Relaxed structures: W2N3

In W2N3, one N atom in 24 (3-fold site) was replaced by B, C or As. All runs used one cell of 40 atoms, in which the atoms and the lattice relaxed.

W2N3 (P63/mmc), relaxed in r2SCAN+rVV10:
{"group": "P6_3/mmc", "cell": {"a": 2.889, "c": 15.373}, "sites": [["N", "2d", "1/3", "2/3", 0.75], ["N", "4f", "1/3", "2/3", 0.583], ["W", "4f", "1/3", "2/3", 0.1552]]}

B substituting for N (3-fold site) in W2N3 (P63/mmc), 1 in 24, relaxed in r2SCAN+rVV10:
{"group": "P3m1", "cell": {"a": 5.732, "c": 15.564}, "sites": [["B", "1a", 0, 0, 0.9651], ["N", "1a", 0, 0, 0.2514], ["N", "1a", 0, 0, 0.4248], ["N", "1c", "2/3", "1/3", 0.5945], ["N", "1c", "2/3", "1/3", 0.7613], ["N", "1c", "2/3", "1/3", 0.9279], ["N", "3d", 0.0008, 0.5004, 0.0866], ["N", "3d", 0.0014, 0.5007, 0.2525], ["N", "3d", 0.1434, 0.2868, 0.9267], ["N", "3d", 0.1732, 0.3464, 0.5911], ["N", "3d", 0.1764, 0.3527, 0.7614], ["N", "3d", 0.5004, 0.0007, 0.4186], ["W", "1a", 0, 0, 0.5496], ["W", "1a", 0, 0, 0.8277], ["W", "1c", "2/3", "1/3", 0.1582], ["W", "1c", "2/3", "1/3", 0.3467], ["W", "3d", 0.1691, 0.3382, 0.1593], ["W", "3d", 0.1693, 0.3385, 0.3438], ["W", "3d", 0.5013, 0.0026, 0.8546], ["W", "3d", 0.5013, 0.0027, 0.6695]]}

B substituting for N (3-fold site) in W2N3 (P63/mmc), 1 in 24, relaxed in rVV10:
{"group": "P3m1", "cell": {"a": 5.818, "c": 15.765}, "sites": [["B", "1a", 0, 0, 0.9637], ["N", "1a", 0, 0, 0.2511], ["N", "1a", 0, 0, 0.4247], ["N", "1c", "2/3", "1/3", 0.5947], ["N", "1c", "2/3", "1/3", 0.7613], ["N", "1c", "2/3", "1/3", 0.9281], ["N", "3d", 0.0006, 0.5003, 0.0865], ["N", "3d", 0.0011, 0.5005, 0.2526], ["N", "3d", 0.1426, 0.2851, 0.927], ["N", "3d", 0.1726, 0.3453, 0.5912], ["N", "3d", 0.1765, 0.353, 0.7615], ["N", "3d", 0.5003, 0.0006, 0.4186], ["W", "1a", 0, 0, 0.5493], ["W", "1a", 0, 0, 0.827], ["W", "1c", "2/3", "1/3", 0.1575], ["W", "1c", "2/3", "1/3", 0.3474], ["W", "3d", 0.1691, 0.3381, 0.1591], ["W", "3d", 0.1693, 0.3386, 0.344], ["W", "3d", 0.5013, 0.0026, 0.8552], ["W", "3d", 0.5013, 0.0026, 0.6694]]}

C substituting for N (3-fold site) in W2N3 (P63/mmc), 1 in 24, relaxed in r2SCAN+rVV10:
{"group": "P3m1", "cell": {"a": 5.788, "c": 15.356}, "sites": [["C", "1a", 0, 0, 0.0808], ["N", "1a", 0, 0, 0.2487], ["N", "1a", 0, 0, 0.4166], ["N", "1c", "2/3", "1/3", 0.5829], ["N", "1c", "2/3", "1/3", 0.75], ["N", "1c", "2/3", "1/3", 0.9172], ["N", "3d", 0.0026, 0.5013, 0.4172], ["N", "3d", 0.1666, 0.3332, 0.9171], ["N", "3d", 0.1667, 0.3334, 0.5829], ["N", "3d", 0.1667, 0.3334, 0.7501], ["N", "3d", 0.5018, 0.0036, 0.2509], ["N", "3d", 0.5018, 0.0037, 0.0835], ["W", "1a", 0, 0, 0.6549], ["W", "1a", 0, 0, 0.8444], ["W", "1c", "2/3", "1/3", 0.1558], ["W", "1c", "2/3", "1/3", 0.3451], ["W", "3d", 0.1665, 0.333, 0.3449], ["W", "3d", 0.1675, 0.335, 0.1546], ["W", "3d", 0.5, 0, 0.6551], ["W", "3d", 0.5, 0.0001, 0.8449]]}

C substituting for N (3-fold site) in W2N3 (P63/mmc), 1 in 24, relaxed in rVV10:
{"group": "P3m1", "cell": {"a": 5.878, "c": 15.438}, "sites": [["C", "1a", 0, 0, 0.0797], ["N", "1a", 0, 0, 0.2486], ["N", "1a", 0, 0, 0.4177], ["N", "1c", "2/3", "1/3", 0.5817], ["N", "1c", "2/3", "1/3", 0.75], ["N", "1c", "2/3", "1/3", 0.9183], ["N", "3d", 0.0027, 0.5013, 0.4183], ["N", "3d", 0.1666, 0.3333, 0.9182], ["N", "3d", 0.1667, 0.3334, 0.75], ["N", "3d", 0.1667, 0.3334, 0.5818], ["N", "3d", 0.5017, 0.0033, 0.0824], ["N", "3d", 0.5019, 0.0038, 0.251], ["W", "1a", 0, 0, 0.6538], ["W", "1a", 0, 0, 0.8454], ["W", "1c", "2/3", "1/3", 0.1549], ["W", "1c", "2/3", "1/3", 0.3464], ["W", "3d", 0.1665, 0.333, 0.346], ["W", "3d", 0.1673, 0.3345, 0.1534], ["W", "3d", 0.5, 0, 0.654], ["W", "3d", 0.5001, 0.0001, 0.846]]}

As substituting for N (3-fold site) in W2N3 (P63/mmc), 1 in 24, relaxed in r2SCAN+rVV10:
{"group": "P3m1", "cell": {"a": 5.771, "c": 15.448}, "sites": [["As", "1a", 0, 0, 0.0236], ["N", "1a", 0, 0, 0.2447], ["N", "1a", 0, 0, 0.416], ["N", "1c", "2/3", "1/3", 0.5847], ["N", "1c", "2/3", "1/3", 0.7531], ["N", "1c", "2/3", "1/3", 0.9206], ["N", "3d", 0.0035, 0.5017, 0.4184], ["N", "3d", 0.1575, 0.3151, 0.9198], ["N", "3d", 0.167, 0.334, 0.5837], ["N", "3d", 0.1699, 0.3397, 0.7521], ["N", "3d", 0.5016, 0.0033, 0.2535], ["N", "3d", 0.5022, 0.0043, 0.0869], ["W", "1a", 0, 0, 0.6523], ["W", "1a", 0, 0, 0.8342], ["W", "1c", "2/3", "1/3", 0.1594], ["W", "1c", "2/3", "1/3", 0.3486], ["W", "3d", 0.1666, 0.3332, 0.3453], ["W", "3d", 0.17, 0.34, 0.1577], ["W", "3d", 0.5, 0.0001, 0.6571], ["W", "3d", 0.5011, 0.0023, 0.8464]]}

As substituting for N (3-fold site) in W2N3 (P63/mmc), 1 in 24, relaxed in rVV10:
{"group": "P3m1", "cell": {"a": 5.868, "c": 15.908}, "sites": [["As", "1a", 0, 0, 0.0387], ["N", "1a", 0, 0, 0.2514], ["N", "1a", 0, 0, 0.4198], ["N", "1c", "2/3", "1/3", 0.5809], ["N", "1c", "2/3", "1/3", 0.7448], ["N", "1c", "2/3", "1/3", 0.9095], ["N", "3d", 0.0034, 0.5017, 0.4221], ["N", "3d", 0.1633, 0.3267, 0.9086], ["N", "3d", 0.1668, 0.3335, 0.5805], ["N", "3d", 0.1683, 0.3366, 0.7445], ["N", "3d", 0.502, 0.0041, 0.2604], ["N", "3d", 0.5023, 0.0047, 0.096], ["W", "1a", 0, 0, 0.649], ["W", "1a", 0, 0, 0.8311], ["W", "1c", "2/3", "1/3", 0.1656], ["W", "1c", "2/3", "1/3", 0.3531], ["W", "3d", 0.1667, 0.3333, 0.351], ["W", "3d", 0.1696, 0.3393, 0.166], ["W", "3d", 0.5001, 0.0002, 0.6515], ["W", "3d", 0.5001, 0.0003, 0.8381]]}
